Relaxed structures: LuPd2Sn

Shear strain was applied to LuPd2Sn between [001] and [110]. The strain is the decrease of the right angle between them, in hundredths of a radian. Only the atoms relaxed in the strained cells.

LuPd2Sn (Fm-3m), relaxed in optPBE-vdW (VASP):
{"group": "Fm-3m", "cell": {"a": 6.745}, "sites": [["Lu", "4a", 0, 0, 0], ["Pd", "8c", 0.25, 0.25, 0.25], ["Sn", "4b", 0, 0, 0.5]]}

LuPd2Sn (Fm-3m), relaxed in HSE06 (our DFT code):
{"group": "Fm-3m", "cell": {"a": 6.685}, "sites": [["Lu", "4a", 0, 0, 0], ["Pd", "8c", 0.25, 0.25, 0.25], ["Sn", "4b", 0, 0, 0.5]]}

LuPd2Sn (Fm-3m), relaxed in vdW-DF-cx (SIESTA):
{"group": "Fm-3m", "cell": {"a": 6.654}, "sites": [["Lu", "4a", 0, 0, 0], ["Pd", "8c", 0.25, 0.25, 0.25], ["Sn", "4b", 0, 0, 0.5]]}

LuPd2Sn (Fm-3m), +0.75% shear strain between [001] and [110], relaxed in r2SCAN (our DFT code):
{"group": "C2/m", "cell": {"a": 8.134, "b": 4.713, "c": 4.713, "beta": 124.98}, "sites": [["Lu", "2a", 0, 0, 0], ["Pd", "4i", 0.2499, 0, 0.7475], ["Sn", "2d", 0, 0.5, 0.5]]}

LuPd2Sn (Fm-3m), +0.75% shear strain between [001] and [110], relaxed in PBEsol (our DFT code):
{"group": "C2/m", "cell": {"a": 8.077, "b": 4.68, "c": 4.68, "beta": 124.98}, "sites": [["Lu", "2a", 0, 0, 0], ["Pd", "4i", 0.2499, 0, 0.7478], ["Sn", "2d", 0, 0.5, 0.5]]}

LuPd2Sn (Fm-3m), +0.75% shear strain between [001] and [110], relaxed in r2SCAN+SOC (our DFT code):
{"group": "C2/m", "cell": {"a": 8.13, "b": 4.71, "c": 4.71, "beta": 124.98}, "sites": [["Lu", "2a", 0, 0, 0], ["Pd", "4i", 0.2499, 0, 0.7474], ["Sn", "2d", 0, 0.5, 0.5]]}

LuPd2Sn (Fm-3m), +0.75% shear strain between [001] and [110], relaxed in HSE06 (our DFT code):
{"group": "C2/m", "cell": {"a": 8.159, "b": 4.727, "c": 4.727, "beta": 124.98}, "sites": [["Lu", "2a", 0, 0, 0], ["Pd", "4i", 0.2499, 0, 0.747], ["Sn", "2d", 0, 0.5, 0.5]]}

LuPd2Sn (Fm-3m), +0.75% shear strain between [001] and [110], relaxed in vdW-DF-cx (SIESTA):
{"group": "C2/m", "cell": {"a": 8.12, "b": 4.705, "c": 4.705, "beta": 124.98}, "sites": [["Lu", "2a", 0, 0, 0], ["Pd", "4i", 0.25, 0, 0.7483], ["Sn", "2d", 0, 0.5, 0.5]]}

LuPd2Sn (Fm-3m), +1.5% shear strain between [001] and [110], relaxed in r2SCAN (our DFT code):
{"group": "C2/m", "cell": {"a": 8.106, "b": 4.713, "c": 4.713, "beta": 124.69}, "sites": [["Lu", "2a", 0, 0, 0], ["Pd", "4i", 0.2496, 0, 0.7448], ["Sn", "2d", 0, 0.5, 0.5]]}

LuPd2Sn (Fm-3m), +1.5% shear strain between [001] and [110], relaxed in PBEsol (our DFT code):
{"group": "C2/m", "cell": {"a": 8.048, "b": 4.68, "c": 4.68, "beta": 124.69}, "sites": [["Lu", "2a", 0, 0, 0], ["Pd", "4i", 0.2497, 0, 0.7454], ["Sn", "2d", 0, 0.5, 0.5]]}

LuPd2Sn (Fm-3m), +1.5% shear strain between [001] and [110], relaxed in r2SCAN+SOC (our DFT code):
{"group": "C2/m", "cell": {"a": 8.101, "b": 4.71, "c": 4.71, "beta": 124.69}, "sites": [["Lu", "2a", 0, 0, 0], ["Pd", "4i", 0.2496, 0, 0.7447], ["Sn", "2d", 0, 0.5, 0.5]]}

LuPd2Sn (Fm-3m), +1.5% shear strain between [001] and [110], relaxed in HSE06 (our DFT code):
{"group": "C2/m", "cell": {"a": 8.13, "b": 4.727, "c": 4.727, "beta": 124.69}, "sites": [["Lu", "2a", 0, 0, 0], ["Pd", "4i", 0.2497, 0, 0.7442], ["Sn", "2d", 0, 0.5, 0.5]]}

LuPd2Sn (Fm-3m), +1.5% shear strain between [001] and [110], relaxed in vdW-DF-cx (SIESTA):
{"group": "C2/m", "cell": {"a": 8.091, "b": 4.705, "c": 4.705, "beta": 124.69}, "sites": [["Lu", "2a", 0, 0, 0], ["Pd", "4i", 0.2499, 0, 0.7468], ["Sn", "2d", 0, 0.5, 0.5]]}

LuPd2Sn (Fm-3m), +2.25% shear strain between [001] and [110], relaxed in r2SCAN (our DFT code):
{"group": "C2/m", "cell": {"a": 8.077, "b": 4.713, "c": 4.713, "beta": 124.4}, "sites": [["Lu", "2a", 0, 0, 0], ["Pd", "4i", 0.249, 0, 0.7419], ["Sn", "2d", 0, 0.5, 0.5]]}

LuPd2Sn (Fm-3m), +2.25% shear strain between [001] and [110], relaxed in PBEsol (our DFT code):
{"group": "C2/m", "cell": {"a": 8.02, "b": 4.68, "c": 4.68, "beta": 124.4}, "sites": [["Lu", "2a", 0, 0, 0], ["Pd", "4i", 0.2492, 0, 0.743], ["Sn", "2d", 0, 0.5, 0.5]]}

LuPd2Sn (Fm-3m), +2.25% shear strain between [001] and [110], relaxed in LDA (VASP):
{"group": "C2/m", "cell": {"a": 7.954, "b": 4.642, "c": 4.642, "beta": 124.4}, "sites": [["Lu", "2a", 0, 0, 0], ["Pd", "4i", 0.2492, 0, 0.743], ["Sn", "2d", 0, 0.5, 0.5]]}

LuPd2Sn (Fm-3m), +2.25% shear strain between [001] and [110], relaxed in optPBE-vdW (VASP):
{"group": "C2/m", "cell": {"a": 8.173, "b": 4.769, "c": 4.769, "beta": 124.4}, "sites": [["Lu", "2a", 0, 0, 0], ["Pd", "4i", 0.2493, 0, 0.7429], ["Sn", "2d", 0, 0.5, 0.5]]}

LuPd2Sn (Fm-3m), +2.25% shear strain between [001] and [110], relaxed in r2SCAN+SOC (our DFT code):
{"group": "C2/m", "cell": {"a": 8.072, "b": 4.71, "c": 4.711, "beta": 124.4}, "sites": [["Lu", "2a", 0, 0, 0], ["Pd", "4i", 0.249, 0, 0.7419], ["Sn", "2d", 0, 0.5, 0.5]]}

LuPd2Sn (Fm-3m), +2.25% shear strain between [001] and [110], relaxed in HSE06 (our DFT code):
{"group": "C2/m", "cell": {"a": 8.101, "b": 4.727, "c": 4.727, "beta": 124.4}, "sites": [["Lu", "2a", 0, 0, 0], ["Pd", "4i", 0.2493, 0, 0.7416], ["Sn", "2d", 0, 0.5, 0.5]]}

LuPd2Sn (Fm-3m), +2.25% shear strain between [001] and [110], relaxed in vdW-DF-cx (SIESTA):
{"group": "C2/m", "cell": {"a": 8.063, "b": 4.705, "c": 4.705, "beta": 124.4}, "sites": [["Lu", "2a", 0, 0, 0], ["Pd", "4i", 0.2496, 0, 0.7452], ["Sn", "2d", 0, 0.5, 0.5]]}
